Crystal record: LaCo2BC (I4mm)

LaCo2BC was modelled from DyCo2B2 (I4/mmm) by replacing 50% of the B by C in an ordered pattern, then replacing Dy by La.

The geometry is from PBEsol (our DFT code, 420 eV cutoff) under symmetry constraints. Single-point runs followed with the hybrid HSE06 (our DFT code). Values from the machine-learned potential SevenNet-l3i5 and r2SCAN (VASP) follow a separate relaxation.

Computing times, on virtual CPUs of a shared AMD EPYC server
Method | k-points | One run
PBEsol (our DFT code) | 11×11×11 | 34 s on 1 CPU
r2SCAN (VASP) | 11×11×11 | not given
mTASK (VASP) | 11×11×11 | not given
r2SCAN+SOC (VASP) | 11×11×11 | not given
HSE12 (our DFT code) | 10×10×10 | 5.7 min on 6 CPUs
HSE06 (our DFT code) | 10×10×10 | 5.7 min on 6 CPUs
SevenNet-l3i5 | n/a | under 1 s on 1 CPU
PBEsol+DMFT (w2dynamics) | 16×16×16 | not given
One run is the wall time to compute the 5-atom cell from scratch, at fixed geometry with those k-points, plus any analysis of its bands, orbitals and charges, which differs between methods. DMFT's k-points and times are for primitive cells, which can have fewer atoms, and one run covers its bands and all the iterations of its loop.

The properties listed below are for a state with no moment on Co. The formation energy's elemental references include diamond-cubic C. HSE06 tends to make a metal's bands too wide and its moments too large, so a GGA is often nearer to measurement. The density of states is a broadened average over interpolated bands, and can be 20% or more from the value at the Fermi level itself.

The crystal is tetragonal, I4mm (No. 107), with a = 3.430 Å, c = 10.447 Å. Its sites are C 2a (0, 0, 0.6647); B 2a (0, 0, 0.3410); Co 4b (0, 1/2, 0.2458); La 2a (0, 0, 0.0026).

Method | Formation energy (eV/atom) | Volume per atom (Å³) | Bulk modulus (GPa) | Density of states within 0.4 eV of E_F (states/eV per atom)
PBEsol | −0.404 | 12.29 | n/a | 0.43
HSE06 | n/a | n/a | n/a | 0.26
SevenNet-l3i5 | −0.368 | 12.95 | 139 | n/a
r2SCAN | −0.343 | 12.60 | n/a | 0.40

It has no band gap in PBEsol, and the states at the Fermi level are mainly Co d and La d. It has none in HSE12 or HSE06 either. Dynamical mean-field theory (PBEsol+DMFT in w2dynamics; U = 7.3 eV and J = 0.88 eV on Co d; no 4f states) describes the paramagnet at 600 K. Such results depend on U and J. The paramagnet is a Fermi liquid. It has a mass enhancement of 1.1 and no large unscreened d moment.

At 0 K, SevenNet-l3i5 finds no imaginary vibration in a supercell of 20 atoms.